Computed properties of Sc2Bi3Sb3S12 (R3)

Sc2Bi3Sb3S12 was built from ScBi3S6 (R-3) by replacing 50% of the Bi by Sb in an ordered pattern.

Our DFT code relaxed the cell in r2SCAN, with our DFT code's soft PAW datasets, plane waves to 500 eV, Gaussian smearing of 0.02 eV. That geometry also served for G0W0@HSE06 (VASP). A copy was also relaxed with PBEsol (our DFT code).

Computing times, on virtual CPUs of a shared AMD EPYC server
Method | k-points | One run
r2SCAN (our DFT code) | 3×3×3 | 96 s on 1 CPU
PBEsol (our DFT code) | 3×3×3 | 65 s on 1 CPU
r2SCAN+SOC (our DFT code) | 3×3×3 | 64 s on 4 CPUs
HSE06 (our DFT code) | 2×2×2 | 41 s on 2 CPUs
DD-PBE0 (VASP) | 2×2×2 | not given
G0W0@HSE06 (VASP) | 1×1×1 | not given
evGW@r2SCAN (VASP) | 1×1×1 | not given
One run is the wall time to compute the 20-atom cell from scratch, at fixed geometry with those k-points, plus any analysis of its bands, orbitals and charges, which differs between methods. One run of DD-PBE0 (VASP) leaves out the run for its permittivity.

The G0W0@HSE06 k-mesh misses a band edge, which was reached by a step of 0.45 eV along the r2SCAN bands. Spin-orbit coupling is left out of the properties listed below, though the crystal holds Bi and Sb. The formation energy's elemental references include the S8 molecule.

Band gap (eV): r2SCAN gives 2.00, G0W0@HSE06 gives 2.87, PBEsol gives 1.52
Formation energy (eV/atom): r2SCAN gives −0.789, PBEsol gives −0.700
Volume per atom (Å³): r2SCAN gives 26.46, PBEsol gives 25.24
Mean static permittivity: r2SCAN gives 29.4, PBEsol gives 33.6

In r2SCAN the valence edge is mainly S p. evGW@r2SCAN tends to overestimate gaps. The self-consistent evGW@r2SCAN in the program VASP gives a band gap of 3.01 eV.

At 0 K, r2SCAN finds no imaginary vibration at the zone centre.

Trigonal, R3 (No. 146, hexagonal axes), with a = 12.043 Å, c = 12.639 Å
S 9b (0.0486, 0.2009, 0.3878), 9b (0.1997, 0.1620, 0.5989), 9b (0.4785, 0.1755, 0.2185), 9b (0.1872, 0.1521, 0.1281)
Sc 3a (0, 0, 0.9994), 3a (0, 0, 0.4913)
Sb 9b (0.0714, 0.2584, 0.2000)
Bi 9b (0.6110, 0.0769, 0.1364)